Relaxed structures: GaAl3O6

A uniaxial stress strained GaAl3O6 along [0001]. Positive strain is tensile. The atoms and the rest of the lattice relaxed, so that the only stress is the imposed one.

GaAl3O6 (R3), +1.5% uniaxial strain along [0001], relaxed in PBEsol (VASP):
{"group": "R3", "cell": {"a": 4.818, "c": 13.318}, "sites": [["Al", "3a", 0, 0, 0.1486], ["Al", "3a", 0, 0, 0.3529], ["Al", "3a", 0, 0, 0.8485], ["Ga", "3a", 0, 0, 0.6423], ["O", "9b", 0.0242, 0.3536, 0.4194], ["O", "9b", 0.0409, 0.6816, 0.9165]]}

GaAl3O6 (R3), +3% uniaxial strain along [0001], relaxed in PBEsol (VASP):
{"group": "R3", "cell": {"a": 4.805, "c": 13.515}, "sites": [["Al", "3a", 0, 0, 0.1492], ["Al", "3a", 0, 0, 0.3525], ["Al", "3a", 0, 0, 0.848], ["Ga", "3a", 0, 0, 0.643], ["O", "9b", 0.0238, 0.3533, 0.4194], ["O", "9b", 0.0405, 0.6815, 0.9164]]}

GaAl3O6 (R3), +4.5% uniaxial strain along [0001], relaxed in PBEsol (VASP):
{"group": "R3", "cell": {"a": 4.793, "c": 13.711}, "sites": [["Al", "3a", 0, 0, 0.1524], ["Al", "3a", 0, 0, 0.6478], ["Al", "3a", 0, 0, 0.8503], ["Ga", "3a", 0, 0, 0.3565], ["O", "9b", 0.0037, 0.3136, 0.2473], ["O", "9b", 0.0148, 0.7067, 0.7504]]}

GaAl3O6 (R3), +4.5% uniaxial strain along [0001], other dimensions held, relaxed in PBEsol (VASP):
{"group": "R3", "cell": {"a": 4.832, "c": 13.711}, "sites": [["Al", "3a", 0, 0, 0.1494], ["Al", "3a", 0, 0, 0.3526], ["Al", "3a", 0, 0, 0.8478], ["Ga", "3a", 0, 0, 0.6431], ["O", "9b", 0.0238, 0.3535, 0.4194], ["O", "9b", 0.0402, 0.6811, 0.9162]]}
